Relaxed structures: Hg4ZnSe2Te3

Shear strain was applied to Hg4ZnSe2Te3 between [0001] and [1-100]. The strain is the decrease of the right angle between them, in hundredths of a radian. Indices refer to the conventional cell of the ordered crystal (R3m). Only the atoms relaxed in the strained cells.

Hg4ZnSe2Te3 (R3m), relaxed in PBEsol (VASP):
{"group": "R3m", "cell": {"a": 4.436, "c": 54.55}, "sites": [["Hg", "3a", 0, 0, 0.0033], ["Hg", "3a", 0, 0, 0.1946], ["Hg", "3a", 0, 0, 0.5988], ["Hg", "3a", 0, 0, 0.7975], ["Se", "3a", 0, 0, 0.1463], ["Se", "3a", 0, 0, 0.7484], ["Te", "3a", 0, 0, 0.3564], ["Te", "3a", 0, 0, 0.5478], ["Te", "3a", 0, 0, 0.9522], ["Zn", "3a", 0, 0, 0.4047]]}

Hg4ZnSe2Te3 (R3m), relaxed in BEEF-vdW (VASP):
{"group": "R3m", "cell": {"a": 4.577, "c": 56.376}, "sites": [["Hg", "3a", 0, 0, 0.2026], ["Hg", "3a", 0, 0, 0.4011], ["Hg", "3a", 0, 0, 0.8054], ["Hg", "3a", 0, 0, 0.9967], ["Se", "3a", 0, 0, 0.2515], ["Se", "3a", 0, 0, 0.8537], ["Te", "3a", 0, 0, 0.0477], ["Te", "3a", 0, 0, 0.4522], ["Te", "3a", 0, 0, 0.6436], ["Zn", "3a", 0, 0, 0.5957]]}

Hg4ZnSe2Te3 (R3m), relaxed in LDA (SIESTA):
{"group": "R3m", "cell": {"a": 4.43, "c": 54.46}, "sites": [["Hg", "3a", 0, 0, 0.0035], ["Hg", "3a", 0, 0, 0.1943], ["Hg", "3a", 0, 0, 0.5988], ["Hg", "3a", 0, 0, 0.7974], ["Se", "3a", 0, 0, 0.1459], ["Se", "3a", 0, 0, 0.7485], ["Te", "3a", 0, 0, 0.3565], ["Te", "3a", 0, 0, 0.5476], ["Te", "3a", 0, 0, 0.9523], ["Zn", "3a", 0, 0, 0.4051]]}

Hg4ZnSe2Te3 (R3m), +1.5% shear strain between [0001] and [1-100], relaxed in r2SCAN (VASP):
{"group": "Cm", "cell": {"a": 7.742, "b": 4.47, "c": 18.487, "beta": 97.16}, "sites": [["Hg", "2a", 0.0052, 0, 0.0098], ["Hg", "2a", 0.0999, 0.5, 0.7963], ["Hg", "2a", 0.1949, 0, 0.5837], ["Hg", "2a", 0.2988, 0.5, 0.3926], ["Se", "2a", 0.1459, 0, 0.4387], ["Se", "2a", 0.2472, 0.5, 0.2459], ["Te", "2a", 0.0464, 0.5, 0.6432], ["Te", "2a", 0.3566, 0, 0.0694], ["Te", "2a", 0.4516, 0.5, 0.8567], ["Zn", "2a", 0.4035, 0, 0.2137]]}

Hg4ZnSe2Te3 (R3m), +1.5% shear strain between [0001] and [1-100], relaxed in PBEsol (VASP):
{"group": "Cm", "cell": {"a": 7.683, "b": 4.436, "c": 18.325, "beta": 97.17}, "sites": [["Hg", "2a", 0.0048, 0, 0.0099], ["Hg", "2a", 0.0999, 0.5, 0.7965], ["Hg", "2a", 0.195, 0, 0.5838], ["Hg", "2a", 0.2988, 0.5, 0.3925], ["Se", "2a", 0.146, 0, 0.4388], ["Se", "2a", 0.2473, 0.5, 0.2453], ["Te", "2a", 0.0465, 0.5, 0.6435], ["Te", "2a", 0.3561, 0, 0.0691], ["Te", "2a", 0.4515, 0.5, 0.8567], ["Zn", "2a", 0.4041, 0, 0.214]]}

Hg4ZnSe2Te3 (R3m), +1.5% shear strain between [0001] and [1-100], relaxed in BEEF-vdW (VASP):
{"group": "Cm", "cell": {"a": 7.927, "b": 4.577, "c": 18.938, "beta": 97.16}, "sites": [["Hg", "2a", 0.0051, 0, 0.0101], ["Hg", "2a", 0.0991, 0.5, 0.7966], ["Hg", "2a", 0.1937, 0, 0.5838], ["Hg", "2a", 0.2973, 0.5, 0.3922], ["Se", "2a", 0.1451, 0, 0.439], ["Se", "2a", 0.2497, 0.5, 0.2456], ["Te", "2a", 0.0455, 0.5, 0.6435], ["Te", "2a", 0.3568, 0, 0.0694], ["Te", "2a", 0.4511, 0.5, 0.8569], ["Zn", "2a", 0.4066, 0, 0.213]]}

Hg4ZnSe2Te3 (R3m), +1.5% shear strain between [0001] and [1-100], relaxed in LDA (SIESTA):
{"group": "Cm", "cell": {"a": 7.673, "b": 4.43, "c": 18.294, "beta": 97.18}, "sites": [["Hg", "2a", 0.0049, 0, 0.0106], ["Hg", "2a", 0.1, 0.5, 0.7964], ["Hg", "2a", 0.1952, 0, 0.5828], ["Hg", "2a", 0.298, 0.5, 0.3923], ["Se", "2a", 0.145, 0, 0.4377], ["Se", "2a", 0.2475, 0.5, 0.2455], ["Te", "2a", 0.0467, 0.5, 0.6429], ["Te", "2a", 0.3561, 0, 0.0695], ["Te", "2a", 0.4516, 0.5, 0.8568], ["Zn", "2a", 0.4048, 0, 0.2154]]}

Hg4ZnSe2Te3 (R3m), +3% shear strain between [0001] and [1-100], relaxed in r2SCAN (VASP):
{"group": "Cm", "cell": {"a": 7.743, "b": 4.47, "c": 18.45, "beta": 96.32}, "sites": [["Hg", "2a", 0.0074, 0, 0.0098], ["Hg", "2a", 0.1013, 0.5, 0.7963], ["Hg", "2a", 0.1954, 0, 0.5837], ["Hg", "2a", 0.3002, 0.5, 0.3926], ["Se", "2a", 0.1456, 0, 0.4387], ["Se", "2a", 0.2451, 0.5, 0.2459], ["Te", "2a", 0.0453, 0.5, 0.6433], ["Te", "2a", 0.3568, 0, 0.0694], ["Te", "2a", 0.4513, 0.5, 0.8567], ["Zn", "2a", 0.4016, 0, 0.2137]]}

Hg4ZnSe2Te3 (R3m), +3% shear strain between [0001] and [1-100], relaxed in PBEsol (VASP):
{"group": "Cm", "cell": {"a": 7.684, "b": 4.436, "c": 18.289, "beta": 96.33}, "sites": [["Hg", "2a", 0.0061, 0, 0.0098], ["Hg", "2a", 0.101, 0.5, 0.7965], ["Hg", "2a", 0.1954, 0, 0.5838], ["Hg", "2a", 0.3001, 0.5, 0.3925], ["Se", "2a", 0.1458, 0, 0.4388], ["Se", "2a", 0.2463, 0.5, 0.2453], ["Te", "2a", 0.0452, 0.5, 0.6435], ["Te", "2a", 0.3557, 0, 0.0691], ["Te", "2a", 0.4508, 0.5, 0.8567], ["Zn", "2a", 0.4036, 0, 0.214]]}

Hg4ZnSe2Te3 (R3m), +3% shear strain between [0001] and [1-100], relaxed in BEEF-vdW (VASP):
{"group": "Cm", "cell": {"a": 7.928, "b": 4.577, "c": 18.9, "beta": 96.32}, "sites": [["Hg", "2a", 0.0074, 0, 0.0101], ["Hg", "2a", 0.0999, 0.5, 0.7966], ["Hg", "2a", 0.1932, 0, 0.5838], ["Hg", "2a", 0.2975, 0.5, 0.3921], ["Se", "2a", 0.1442, 0, 0.439], ["Se", "2a", 0.2498, 0.5, 0.2455], ["Te", "2a", 0.0435, 0.5, 0.6436], ["Te", "2a", 0.3574, 0, 0.0694], ["Te", "2a", 0.4503, 0.5, 0.8569], ["Zn", "2a", 0.4069, 0, 0.213]]}

Hg4ZnSe2Te3 (R3m), +3% shear strain between [0001] and [1-100], relaxed in LDA (SIESTA):
{"group": "Cm", "cell": {"a": 7.674, "b": 4.43, "c": 18.258, "beta": 96.33}, "sites": [["Hg", "2a", 0.0062, 0, 0.0106], ["Hg", "2a", 0.1015, 0.5, 0.7963], ["Hg", "2a", 0.1964, 0, 0.5828], ["Hg", "2a", 0.2989, 0.5, 0.3923], ["Se", "2a", 0.1444, 0, 0.4377], ["Se", "2a", 0.2459, 0.5, 0.2455], ["Te", "2a", 0.0459, 0.5, 0.6429], ["Te", "2a", 0.3556, 0, 0.0695], ["Te", "2a", 0.4512, 0.5, 0.8568], ["Zn", "2a", 0.4039, 0, 0.2155]]}

Hg4ZnSe2Te3 (R3m), +4.5% shear strain between [0001] and [1-100], relaxed in r2SCAN (VASP):
{"group": "Cm", "cell": {"a": 7.744, "b": 4.47, "c": 18.414, "beta": 95.47}, "sites": [["Hg", "2a", 0.009, 0, 0.0097], ["Hg", "2a", 0.1022, 0.5, 0.7963], ["Hg", "2a", 0.1953, 0, 0.5837], ["Hg", "2a", 0.3014, 0.5, 0.3926], ["Se", "2a", 0.1452, 0, 0.4387], ["Se", "2a", 0.2446, 0.5, 0.2459], ["Te", "2a", 0.0435, 0.5, 0.6433], ["Te", "2a", 0.3567, 0, 0.0693], ["Te", "2a", 0.4504, 0.5, 0.8567], ["Zn", "2a", 0.4017, 0, 0.2137]]}

Hg4ZnSe2Te3 (R3m), +4.5% shear strain between [0001] and [1-100], relaxed in PBEsol (VASP):
{"group": "Cm", "cell": {"a": 7.685, "b": 4.436, "c": 18.253, "beta": 95.48}, "sites": [["Hg", "2a", 0.0076, 0, 0.0098], ["Hg", "2a", 0.1021, 0.5, 0.7965], ["Hg", "2a", 0.1957, 0, 0.5839], ["Hg", "2a", 0.3013, 0.5, 0.3925], ["Se", "2a", 0.1454, 0, 0.4387], ["Se", "2a", 0.2454, 0.5, 0.2454], ["Te", "2a", 0.0438, 0.5, 0.6435], ["Te", "2a", 0.3554, 0, 0.0691], ["Te", "2a", 0.4502, 0.5, 0.8567], ["Zn", "2a", 0.4032, 0, 0.214]]}

Hg4ZnSe2Te3 (R3m), +4.5% shear strain between [0001] and [1-100], relaxed in BEEF-vdW (VASP):
{"group": "Cm", "cell": {"a": 7.929, "b": 4.577, "c": 18.863, "beta": 95.47}, "sites": [["Hg", "2a", 0.0097, 0, 0.01], ["Hg", "2a", 0.1013, 0.5, 0.7965], ["Hg", "2a", 0.1937, 0, 0.5838], ["Hg", "2a", 0.2988, 0.5, 0.3922], ["Se", "2a", 0.144, 0, 0.439], ["Se", "2a", 0.2476, 0.5, 0.2456], ["Te", "2a", 0.0425, 0.5, 0.6436], ["Te", "2a", 0.3578, 0, 0.0694], ["Te", "2a", 0.4501, 0.5, 0.8569], ["Zn", "2a", 0.4044, 0, 0.213]]}

Hg4ZnSe2Te3 (R3m), +4.5% shear strain between [0001] and [1-100], relaxed in LDA (SIESTA):
{"group": "Cm", "cell": {"a": 7.675, "b": 4.43, "c": 18.222, "beta": 95.48}, "sites": [["Hg", "2a", 0.0076, 0, 0.0105], ["Hg", "2a", 0.103, 0.5, 0.7963], ["Hg", "2a", 0.1974, 0, 0.5828], ["Hg", "2a", 0.2996, 0.5, 0.3923], ["Se", "2a", 0.1437, 0, 0.4377], ["Se", "2a", 0.2444, 0.5, 0.2456], ["Te", "2a", 0.0451, 0.5, 0.6429], ["Te", "2a", 0.3553, 0, 0.0695], ["Te", "2a", 0.4509, 0.5, 0.8568], ["Zn", "2a", 0.4031, 0, 0.2155]]}
